TaMoGe2Si2 (Amm2)

This crystal was derived from WMoGe2Si2 (Amm2; itself made from WSi2 by substitution) by replacing W by Ta.

Method
Structure relaxed by PBE in the program VASP. Relaxed separately: the machine-learned potential MACE-MPA-0.

Computing times, on virtual CPUs of a shared server
Method | k-points | One run
PBE (VASP) | 9×10×10 | not given
r2SCAN (GPAW) | 9×10×10 | 7.5 min on 8 CPUs
MACE-MPA-0 | n/a | under 1 s on 1 CPU
One run is the wall time to compute the 6-atom cell from scratch, at fixed geometry with those k-points, plus any analysis of its bands, orbitals and charges, which differs between methods.

The density of states is a broadened average over interpolated bands, and can be 20% or more from the value at the Fermi level itself.

Structure
The crystal is orthorhombic (Amm2). Its primitive cell in extended XYZ format, in Å:
6
Lattice="4.6884 0 0 0 2.347 4.1055 0 -2.347 4.1055" pbc="T T T"
Si 0 0 5.456
Si 2.344 0 6.863
Ge 0 0 2.756
Ge 2.344 0 1.352
Mo 0 0 8.182
Ta 2.344 0 4.129

Properties
Property | Method and value
Formation energy (eV/atom) | PBE gives −0.261, MACE-MPA-0 gives −0.278
Volume per atom (Å³) | PBE gives 15.06, MACE-MPA-0 gives 14.81
Bulk modulus (GPa) | MACE-MPA-0 gives 182
Density of states at E_F (states/eV per atom) | PBE gives 0.29

It has no band gap in PBE, and the states at the Fermi level are mainly Mo d and Ta d.

Stability
At 0 K, MACE-MPA-0 finds no imaginary vibration in a supercell of 48 atoms.